Crystal record: Al2SnBr6 (R3)

Al2SnBr6 was modelled from Ga2SnI6 (R3) by replacing Ga by Al, then replacing I by Br.

Method
Structure relaxed by HSE06+D3 in the program VASP. Also run on that structure: G0W0@PBEsol (VASP). Relaxed separately: r2SCAN+D3(BJ) (VASP).

Computing times, on virtual CPUs of a shared Intel Xeon server
Method | k-points | One run
HSE06+D3 (VASP) | 2×2×2 | 6.5 min on 2 CPUs
r2SCAN+D3(BJ) (VASP) | 4×4×4 | 3.6 min on 2 CPUs
r2SCAN (VASP) | 4×4×4 | 8.4 min on 1 CPU
Hartree-Fock (VASP) | 2×2×2 | 3.2 min on 6 CPUs
G0W0@PBEsol (VASP) | 3×3×3 | 15 min on 16 CPUs
evGW0@r2SCAN (VASP) | 2×2×2 | 13 min on 16 CPUs
One run is the wall time to compute the 9-atom cell from scratch, at fixed geometry with those k-points, plus any analysis of its bands, orbitals and charges, which differs between methods. Semilocal runs correct the energies, forces and stresses of HSE06+D3 (VASP) for a coarse k-mesh, and a single run's time leaves them out.

The G0W0@PBEsol k-mesh misses a band edge, which was reached by a step of 0.19 eV along the r2SCAN+D3(BJ) bands. The formation energy's elemental references include the Br2 molecule. HSE06+D3 (VASP): In tests on layered crystals, this functional mostly had a layer's own lattice within 1%, but put the layers 2 to 3% too far apart. The HSE06+D3 k-mesh is coarse, which can put its gap about 0.1 eV off. A review of the runs doubts the band gap from evGW0@r2SCAN (VASP) and Hartree-Fock (VASP), as the step to a band edge, which was taken from another method's bands, may not hold here.

Properties
Method | Band gap (eV) | Formation energy (eV/atom) | Volume per atom (Å³) | Harmonic-mean electron mass (m_e)
HSE06+D3 | 3.14 | n/a | 35.28 | n/a
G0W0@PBEsol | 3.80 | n/a | n/a | n/a
r2SCAN+D3(BJ) | 2.48 | −1.156 | 32.91 | 1.745

In HSE06+D3 the gap is indirect; the valence edge is mainly Br p. The self-consistent evGW0@r2SCAN in the program VASP gives a band gap of 4.34 eV. Hartree-Fock typically makes a semiconductor's gap 5.9 eV too wide. Hartree-Fock in the program VASP disagrees on the band gap, giving 8.77 eV. SOGGA11 in the program VASP disagrees on the harmonic-mean electron mass, giving 2.965 m_e.

Stability
At 0 K, the machine-learned potential PET-OMAD-S+D3(BJ) finds a vibration that is very soft or unstable.

Structure
{"space_group": "R3 (No. 146, hexagonal axes)", "abc_angstrom": [6.904, 6.904, 23.077], "angles": [90, 90, 120], "sites": [["Al", "3a", 0, 0, 0.9943], ["Al", "3a", 0, 0, 0.1019], ["Sn", "3a", 0, 0, 0.3814], ["Br", "9b", 0.336, 0.0242, 0.2915], ["Br", "9b", 0.3084, 0.3317, 0.138]]}